Relaxed structures: HfZrO4

The amount of N in HfZrO4 was varied, by putting it in place of one O atom in cells of 24 and 12 atoms. In each cell the atoms and the lattice relaxed.

N substituting for O in HfZrO4 (I41/a), 6.25% N, spin-polarized, relaxed in r2SCAN (VASP):
24
Lattice="-2.4486 -2.4085 -5.1684 -2.4106 -2.4479 5.1691 -5.392 5.3897 -0.0389" pbc="T T T"
Zr -5.288 0.421 -5.153
Hf -2.593 -2.266 -5.087
O -3.915 -0.932 -4.197
O -6.624 1.752 -4.18
N -3.469 -1.345 -1.652
O -6.265 1.351 -1.648
O -6.025 -1.188 -0.963
O -3.709 1.193 -1.002
O -8.789 1.419 -0.961
O -6.251 3.888 -0.928
Zr -2.555 -2.312 0.073
Hf -5.294 0.43 0.053
O -3.916 -0.958 0.952
O -6.59 1.738 1.006
O -6.466 -0.813 1.523
O -4.052 1.615 1.523
O -3.794 -3.532 1.603
O -1.322 -1.079 1.601
Hf -5.139 -2.111 2.466
Zr -2.74 0.272 2.497
Zr -7.828 0.525 2.514
Hf -5.403 2.972 2.483
O -3.544 -1.365 3.519
O -6.119 1.302 3.466

N substituting for O in HfZrO4 (I41/a), 6.25% N, spin-polarized, relaxed in PBEsol (Quantum ESPRESSO):
24
Lattice="-2.4345 -2.4036 -5.144 -2.4056 -2.4352 5.1453 -5.3996 5.3992 -0.0298" pbc="T T T"
Hf -2.585 -2.256 -5.07
Zr -5.286 0.442 -5.111
O -3.908 -0.917 -4.165
O -6.619 1.765 -4.151
N -3.487 -1.332 -1.616
O -6.223 1.353 -1.645
O -6.03 -1.187 -0.962
O -3.673 1.203 -0.986
O -8.75 1.442 -0.949
O -6.269 3.886 -0.929
Zr -2.555 -2.293 0.079
Hf -5.286 0.445 0.053
O -3.91 -0.947 0.955
O -6.591 1.76 1.011
O -6.464 -0.789 1.517
O -4.053 1.622 1.519
O -3.783 -3.52 1.587
O -1.322 -1.062 1.583
Hf -5.136 -2.101 2.462
Zr -2.738 0.287 2.487
Zr -7.826 0.555 2.501
Hf -5.407 2.987 2.476
O -3.504 -1.367 3.5
O -6.135 1.316 3.469

N substituting for O in HfZrO4 (I41/a), 12.5% N, spin-polarized, relaxed in r2SCAN (VASP):
12
Lattice="5.1469 -0.2947 0.0358 -0.2945 5.1448 -0.0383 2.7573 -2.7589 5.2045" pbc="T T T"
Hf 4.985 -0.131 0.108
Zr 2.297 2.548 0.08
O 3.672 1.195 1.026
O 0.93 3.909 0.958
O 1.056 1.338 1.571
O 3.525 3.785 1.573
Zr 2.399 -0.011 2.532
Hf 4.858 2.458 2.504
N 4.155 0.739 3.547
O 6.771 -1.963 3.589
O 4.216 -1.887 4.262
O 6.759 0.606 4.293

N substituting for O in HfZrO4 (I41/a), 12.5% N, spin-polarized, relaxed in PBEsol (Quantum ESPRESSO):
12
Lattice="5.1391 -0.3086 0.0286 -0.3083 5.1386 -0.0307 2.7537 -2.7557 5.1715" pbc="T T T"
Hf 4.977 -0.145 0.094
Zr 2.277 2.55 0.09
O 3.659 1.187 1.025
O 0.915 3.903 0.96
O 1.051 1.333 1.558
O 3.502 3.777 1.558
Zr 2.394 -0.009 2.513
Hf 4.836 2.438 2.489
O 6.794 -1.988 3.551
N 4.115 0.735 3.552
O 4.237 -1.882 4.234
O 6.721 0.578 4.251
